Relaxed structures: K2TaNbS6

In K2TaNbS6 at 6 GPa, every Ta atom was replaced by V, Sb or Bi. Each began in the structure of K2TaNbS6, and the atoms and the lattice relaxed at 6 GPa within its symmetry.

K2VNbS6 (P4/m), at 6 GPa, relaxed in PBE (VASP):
{"group": "P4/m", "cell": {"a": 6.453, "c": 4.794}, "sites": [["K", "2f", 0, 0.5, 0.5], ["Nb", "1a", 0, 0, 0], ["S", "1b", 0, 0, 0.5], ["S", "1d", 0.5, 0.5, 0.5], ["S", "4j", 0.2021, 0.3098, 0], ["V", "1c", 0.5, 0.5, 0]]}

K2SbNbS6 (P4/m), at 6 GPa, relaxed in PBE (VASP):
{"group": "P4/m", "cell": {"a": 6.644, "c": 5.01}, "sites": [["K", "2f", 0, 0.5, 0.5], ["Nb", "1a", 0, 0, 0], ["S", "1b", 0, 0, 0.5], ["S", "1d", 0.5, 0.5, 0.5], ["S", "4j", 0.1696, 0.3152, 0], ["Sb", "1c", 0.5, 0.5, 0]]}

K2BiNbS6 (P4/m), at 6 GPa, relaxed in PBE (VASP):
{"group": "P4/m", "cell": {"a": 6.434, "c": 5.376}, "sites": [["Bi", "1c", 0.5, 0.5, 0], ["K", "2f", 0, 0.5, 0.5], ["Nb", "1a", 0, 0, 0], ["S", "1b", 0, 0, 0.5], ["S", "1d", 0.5, 0.5, 0.5], ["S", "4j", 0.1003, 0.3563, 0]]}
